Relaxed structures: Nb2C

One point defect at a time was put into Nb2C: C vacancy; Nb vacancy. The perfect cell has 27 atoms. Its lattice was held, and the atoms relaxed.

A neutral C vacancy in Nb2C (P-3m1), 27-atom cell, relaxed in PBE (VASP):
{"group": "R-3m", "cell": {"a": 9.406, "c": 14.957}, "sites": [["C", "6c", 0, 0, 0.3349], ["C", "18f", 0, 0.3317, 0], ["Nb", "18h", 0.1059, 0.5529, 0.5804], ["Nb", "18h", 0.1085, 0.5542, 0.2501], ["Nb", "18h", 0.1107, 0.2214, 0.2515]]}

A neutral Nb vacancy in Nb2C (P-3m1), 27-atom cell, relaxed in PBE (VASP):
{"group": "R3m", "cell": {"a": 9.406, "c": 14.957}, "sites": [["C", "9b", 0.1023, 0.5511, 0.5519], ["C", "9b", 0.1094, 0.5547, 0.8906], ["C", "9b", 0.1094, 0.5547, 0.2227], ["Nb", "3a", 0, 0, 0.3078], ["Nb", "3a", 0, 0, 0.6366], ["Nb", "9b", 0.2168, 0.1084, 0.1383], ["Nb", "9b", 0.2178, 0.1089, 0.8079], ["Nb", "9b", 0.2217, 0.4435, 0.1397], ["Nb", "18c", 0.0018, 0.3296, 0.9717]]}
